Relaxed structures: PdNiGeSi

Films of PdNiGeSi with (010) faces were cut to different thicknesses. Each has the bulk's composition, and bare surfaces. Indices refer to the conventional cell of the ordered crystal (Pmc21). The in-plane lattice was held at the bulk's, and all atoms relaxed.

PdNiGeSi (Pmc21), relaxed in PBE (CP2K):
{"group": "Pmc2_1", "cell": {"a": 3.484, "b": 6.013, "c": 5.548}, "sites": [["Ge", "2a", 0, 0.3497, 0.8158], ["Ni", "2b", 0.5, 0.4427, 0.5057], ["Pd", "2a", 0, 0.0618, 0.4935], ["Si", "2b", 0.5, 0.1888, 0.185]]}

The (010) surface of PdNiGeSi (Pmc21), 5.9 Å film, relaxed in PBEsol (our DFT code):
8
Lattice="5.4379 0 0 0 3.4331 0 0 0 18.1833" pbc="T T F"
Pd 2.473 0 6.72
Si 1.021 1.717 7.329
Ge 4.542 0 8.052
Ni 2.839 1.717 8.743
Ni 0.12 1.717 9.44
Ge 1.823 0 10.131
Si 3.74 1.717 10.854
Pd 5.192 0 11.463

The (010) surface of PdNiGeSi (Pmc21), 5.9 Å film, relaxed in r2SCAN (our DFT code):
8
Lattice="5.4536 0 0 0 3.4419 0 0 0 18.1833" pbc="T T F"
Pd 2.48 0 6.698
Si 1.028 1.721 7.325
Ge 4.562 0 8.028
Ni 2.837 1.721 8.753
Ni 0.11 1.721 9.43
Ge 1.836 0 10.155
Si 3.755 1.721 10.858
Pd 5.207 0 11.485

The (010) surface of PdNiGeSi (Pmc21), 5.9 Å film, relaxed in PBE (CP2K):
8
Lattice="5.5483 0 0 0 3.4835 0 0 0 18.1833" pbc="T T F"
Pd 2.518 0 6.656
Si 1.053 1.742 7.308
Ge 4.636 0 8.009
Ni 2.89 1.742 8.742
Ni 0.115 1.742 9.441
Ge 1.862 0 10.174
Si 3.827 1.742 10.875
Pd 5.292 0 11.527

The (010) surface of PdNiGeSi (Pmc21), 11.9 Å film, relaxed in PBEsol (our DFT code):
16
Lattice="5.4379 0 0 0 3.4331 0 0 0 24.111" pbc="T T F"
Pd 2.45 0 6.743
Si 0.996 1.717 7.353
Ge 4.523 0 8.068
Ni 2.84 1.717 8.767
Ni 0.043 1.717 9.473
Ge 1.743 0 9.968
Si 3.73 1.717 10.934
Pd 5.426 0 11.694
Pd 2.707 0 12.417
Si 1.011 1.717 13.177
Ge 4.462 0 14.143
Ni 2.762 1.717 14.638
Ni 0.121 1.717 15.344
Ge 1.804 0 16.043
Si 3.715 1.717 16.758
Pd 5.169 0 17.368

The (010) surface of PdNiGeSi (Pmc21), 11.9 Å film, relaxed in r2SCAN (our DFT code):
16
Lattice="5.4536 0 0 0 3.4419 0 0 0 24.111" pbc="T T F"
Pd 2.457 0 6.693
Si 0.999 1.721 7.315
Ge 4.54 0 8.019
Ni 2.832 1.721 8.75
Ni 0.037 1.721 9.433
Ge 1.75 0 9.964
Si 3.748 1.721 10.909
Pd 5.453 0 11.701
Pd 2.726 0 12.41
Si 1.021 1.721 13.202
Ge 4.476 0 14.147
Ni 2.764 1.721 14.678
Ni 0.105 1.721 15.361
Ge 1.813 0 16.092
Si 3.726 1.721 16.796
Pd 5.184 0 17.418

The (010) surface of PdNiGeSi (Pmc21), 11.9 Å film, relaxed in PBE (CP2K):
16
Lattice="5.5483 0 0 0 3.4835 0 0 0 24.111" pbc="T T F"
Pd 2.495 0 6.63
Si 1.024 1.742 7.272
Ge 4.614 0 7.967
Ni 2.886 1.742 8.724
Ni 0.037 1.742 9.418
Ge 1.768 0 9.942
Si 3.828 1.742 10.915
Pd 5.542 0 11.701
Pd 2.768 0 12.41
Si 1.053 1.742 13.196
Ge 4.542 0 14.169
Ni 2.811 1.742 14.693
Ni 0.112 1.742 15.387
Ge 1.84 0 16.144
Si 3.799 1.742 16.839
Pd 5.269 0 17.481

The (010) surface of PdNiGeSi (Pmc21), 17.8 Å film, relaxed in PBEsol (our DFT code):
24
Lattice="5.4379 0 0 0 3.4331 0 0 0 30.0386" pbc="T T F"
Pd 2.445 0 6.756
Si 0.992 1.717 7.365
Ge 4.516 0 8.082
Ni 2.834 1.717 8.783
Ni 0.031 1.717 9.483
Ge 1.735 0 9.978
Si 3.721 1.717 10.953
Pd 5.418 0 11.701
Pd 2.696 0 12.436
Si 1.002 1.717 13.193
Ge 4.462 0 14.142
Ni 2.775 1.717 14.662
Ni 0.056 1.717 15.376
Ge 1.743 0 15.897
Si 3.721 1.717 16.846
Pd 5.415 0 17.602
Pd 2.699 0 18.338
Si 1.002 1.717 19.086
Ge 4.454 0 20.06
Ni 2.75 1.717 20.556
Ni 0.115 1.717 21.256
Ge 1.797 0 21.957
Si 3.711 1.717 22.673
Pd 5.164 0 23.283

The (010) surface of PdNiGeSi (Pmc21), 17.8 Å film, relaxed in PBE (CP2K):
24
Lattice="5.5483 0 0 0 3.4835 0 0 0 30.0386" pbc="T T F"
Pd 2.486 0 6.592
Si 1.017 1.742 7.235
Ge 4.606 0 7.927
Ni 2.88 1.742 8.687
Ni 0.02 1.742 9.378
Ge 1.758 0 9.898
Si 3.815 1.742 10.882
Pd 5.534 0 11.655
Pd 2.757 0 12.381
Si 1.045 1.742 13.155
Ge 4.546 0 14.117
Ni 2.826 1.742 14.668
Ni 0.052 1.742 15.371
Ge 1.772 0 15.921
Si 3.819 1.742 16.883
Pd 5.531 0 17.658
Pd 2.76 0 18.384
Si 1.041 1.742 19.157
Ge 4.532 0 20.141
Ni 2.794 1.742 20.661
Ni 0.105 1.742 21.351
Ge 1.832 0 22.111
Si 3.791 1.742 22.804
Pd 5.261 0 23.446
